Relaxed structures: Pb2CuCdO4

Hydrostatic pressure was applied to Pb2CuCdO4. The atoms and the lattice relaxed at each pressure.

Pb2CuCdO4 (P4/mmm), at 1.5 GPa, relaxed in PBE:
{"group": "P4/mmm", "cell": {"a": 3.84, "c": 9.131}, "sites": [["Cd", "1a", 0, 0, 0], ["Cu", "1b", 0, 0, 0.5], ["O", "2e", 0, 0.5, 0.5], ["O", "2g", 0, 0, 0.2171], ["Pb", "2h", 0.5, 0.5, 0.3063]]}

Pb2CuCdO4 (P4/mmm), at 3 GPa, relaxed in PBE:
{"group": "P4/mmm", "cell": {"a": 3.824, "c": 9.023}, "sites": [["Cd", "1a", 0, 0, 0], ["Cu", "1b", 0, 0, 0.5], ["O", "2e", 0, 0.5, 0.5], ["O", "2g", 0, 0, 0.2191], ["Pb", "2h", 0.5, 0.5, 0.3047]]}

Pb2CuCdO4 (P4/mmm), at 6 GPa, relaxed in PBE (doubtful):
{"group": "P4/mmm", "cell": {"a": 3.796, "c": 8.82}, "sites": [["Cd", "1a", 0, 0, 0], ["Cu", "1b", 0, 0, 0.5], ["O", "2e", 0, 0.5, 0.5], ["O", "2g", 0, 0, 0.2233], ["Pb", "2h", 0.5, 0.5, 0.3016]]}
